Tetragonal RhCoRu from first principles

RhCoRu was modelled from RhCoCu (I4mm; itself made from Co by substitution) by replacing Cu by Ru.

Method
The geometry is from PBE (VASP, 500 eV cutoff) under symmetry constraints. Values from the machine-learned potential SevenNet-l3i5 follow a separate relaxation.

Computing times, on virtual CPUs of a shared server
Method | k-points | One run
PBE (VASP) | 14×14×14 | 4.4 min on 1 CPU
LAK (VASP) | 14×14×14 | 50 min on 2 CPUs
SevenNet-l3i5 | n/a | under 1 s on 1 CPU
One run is the wall time to compute the 3-atom cell from scratch, at fixed geometry with those k-points, plus any analysis of its bands, orbitals and charges, which differs between methods.

The plasma energy is the unscreened one, from the bands' slopes on the Fermi surface, which was sampled on a fine grid of its own, and not on the k-mesh. It is not the plasmon's energy, which is shifted by transitions between bands. Among metals that have been measured, Drude fits to optical data mostly come within 10% of such values for simple and noble metals. They are up to about 40% lower for transition metals and their compounds, and lower still for strongly correlated ones. The mean over directions is a root mean square. Bulk RhCoRu was computed with parallel spins. At its relaxed geometry under PBE, the lower of two antiparallel starts ends within 15 meV per magnetic atom, so the true order is left open.

Structure
The crystal is tetragonal (I4mm). Its primitive cell in JSON:
{"lattice_angstrom": [[0.0, -2.6616, 0.0], [-2.6616, 0.0, 0.0], [1.3308, -1.3308, -5.4604]], "species": ["Co", "Ru", "Rh"], "fractional": [[0.6635, 0.3365, 0.673], [0.0061, 0.9939, 0.9878], [0.3304, 0.6696, 0.3392]]}

Properties
Method | Formation energy (eV/atom) | Spin moment per atom (μB) | Volume per atom (Å³) | Drude plasma energy (mean over directions), in eV
PBE | 0.097 | 0.38 | 12.89 | 6.94
SevenNet-l3i5 | 0.068 | n/a | 13.07 | n/a

It has no band gap in PBE, and the states at the Fermi level are mainly Co d, Ru d and Rh d. LAK in the program VASP disagrees on the spin moment per atom, giving 1.16 μB.

Stability
At 0 K, SevenNet-l3i5 finds no imaginary vibration in a supercell of 48 atoms. In PBE it is unstable against its elements.